Mn4CoNi7Al4 (P-43m)

This crystal was modelled from MnCo2Al (Fm-3m) by replacing 87.5% of the Co by Cu in an ordered pattern, then replacing Cu by Ni.

We optimised the atoms and lattice with plane-wave PBEsol in VASP, keeping the symmetry. We then ran r2SCAN (VASP) on the result. For comparison we relaxed it with the machine-learned potential SevenNet-0.

Computing times, on virtual CPUs of a shared Intel Xeon server
Method | k-points | One run
PBEsol (VASP) | 6×6×6 | 3.7 min on 6 CPUs
r2SCAN (VASP) | 6×6×6 | 7 min on 8 CPUs
SevenNet-0 | n/a | under 1 s on 1 CPU
One run is the wall time to compute the 16-atom cell from scratch, at fixed geometry with those k-points, plus any analysis of its bands, orbitals and charges, which differs between methods.

The formation energy's elemental references include antiferromagnetic fcc Mn. The spins were started parallel, and another order may lie lower.

Formation energy (eV/atom): PBEsol gives −0.380, SevenNet-0 gives −0.434
Spin moment per atom (μB): PBEsol gives 1.03, r2SCAN gives 1.24
Volume per atom (Å³): PBEsol gives 11.59, SevenNet-0 gives 12.02
Bulk modulus (GPa): SevenNet-0 gives 152

It has no band gap in PBEsol, and the states at the Fermi level are mainly Ni d and Mn d.

At 0 K, SevenNet-0 finds no imaginary vibration at the zone centre.

The crystal is cubic (P-43m). Its primitive cell in extended XYZ format, in Å:
16
Lattice="0 -5.7034 0 0 0 5.7034 -5.7034 0 0" pbc="T T T"
Al -2.849 -2.849 2.855
Al -0.003 -2.849 5.7
Al -0.003 -0.003 2.855
Al -2.849 -0.003 5.7
Mn -5.699 -5.699 0.004
Mn -2.856 -5.699 2.847
Mn -2.856 -2.856 0.004
Mn -5.699 -2.856 2.847
Co -4.278 -4.278 1.426
Ni -1.426 -4.278 4.278
Ni -1.426 -1.426 1.426
Ni -4.278 -1.426 4.278
Ni -1.426 -1.426 4.278
Ni -4.278 -1.426 1.426
Ni -4.278 -4.278 4.278
Ni -1.426 -4.278 1.426